Relaxed structures: HfCoBi

In HfCoBi, one Co atom in 8 was replaced by Fe, Ni or Ru. All runs used one cell of 24 atoms, in which the atoms and the lattice relaxed.

Fe substituting for Co in HfCoBi (F-43m), 1 in 8, spin-polarized, relaxed in r2SCAN (VASP):
{"group": "F-43m", "cell": {"a": 12.312}, "sites": [["Bi", "16e", 0.1257, 0.1257, 0.3743], ["Bi", "16e", 0.126, 0.126, 0.874], ["Co", "4d", 0.25, 0.25, 0.75], ["Co", "24f", 0, 0, 0.2497], ["Fe", "4c", 0.25, 0.25, 0.25], ["Hf", "16e", 0.123, 0.123, 0.123], ["Hf", "16e", 0.1243, 0.1243, 0.6243]]}

Fe substituting for Co in HfCoBi (F-43m), 1 in 8, spin-polarized, relaxed in PBEsol (VASP):
{"group": "F-43m", "cell": {"a": 12.225}, "sites": [["Bi", "16e", 0.1253, 0.1253, 0.3747], ["Bi", "16e", 0.1257, 0.1257, 0.8743], ["Co", "4c", 0.25, 0.25, 0.25], ["Co", "24f", 0, 0, 0.2497], ["Fe", "4d", 0.25, 0.25, 0.75], ["Hf", "16e", 0.1245, 0.1245, 0.1245], ["Hf", "16e", 0.1248, 0.1248, 0.6248]]}

Ni substituting for Co in HfCoBi (F-43m), 1 in 8, relaxed in r2SCAN (VASP):
{"group": "F-43m", "cell": {"a": 12.3}, "sites": [["Bi", "16e", 0.1245, 0.1245, 0.1245], ["Bi", "16e", 0.1257, 0.1257, 0.6257], ["Co", "4d", 0.25, 0.25, 0.75], ["Co", "24f", 0, 0, 0.251], ["Hf", "16e", 0.1233, 0.1233, 0.3767], ["Hf", "16e", 0.1252, 0.1252, 0.8748], ["Ni", "4c", 0.25, 0.25, 0.25]]}

Ni substituting for Co in HfCoBi (F-43m), 1 in 8, relaxed in PBEsol (VASP):
{"group": "F-43m", "cell": {"a": 12.232}, "sites": [["Bi", "16e", 0.1244, 0.1244, 0.3756], ["Bi", "16e", 0.1256, 0.1256, 0.8744], ["Co", "4d", 0.25, 0.25, 0.75], ["Co", "24f", 0, 0, 0.249], ["Hf", "16e", 0.1234, 0.1234, 0.1234], ["Hf", "16e", 0.1252, 0.1252, 0.6252], ["Ni", "4c", 0.25, 0.25, 0.25]]}

Ru substituting for Co in HfCoBi (F-43m), 1 in 8, spin-polarized, relaxed in r2SCAN (VASP):
{"group": "F-43m", "cell": {"a": 12.359}, "sites": [["Bi", "16e", 0.1221, 0.1221, 0.3779], ["Bi", "16e", 0.1252, 0.1252, 0.8748], ["Co", "4d", 0.25, 0.25, 0.75], ["Co", "24f", 0, 0, 0.2499], ["Hf", "16e", 0.1236, 0.1236, 0.1236], ["Hf", "16e", 0.1259, 0.1259, 0.6259], ["Ru", "4c", 0.25, 0.25, 0.25]]}

Ru substituting for Co in HfCoBi (F-43m), 1 in 8, spin-polarized, relaxed in PBEsol (VASP):
{"group": "F-43m", "cell": {"a": 12.288}, "sites": [["Bi", "16e", 0.1221, 0.1221, 0.1221], ["Bi", "16e", 0.1252, 0.1252, 0.6252], ["Co", "4d", 0.25, 0.25, 0.75], ["Co", "24f", 0, 0, 0.2502], ["Hf", "16e", 0.1235, 0.1235, 0.3765], ["Hf", "16e", 0.1259, 0.1259, 0.8741], ["Ru", "4c", 0.25, 0.25, 0.25]]}
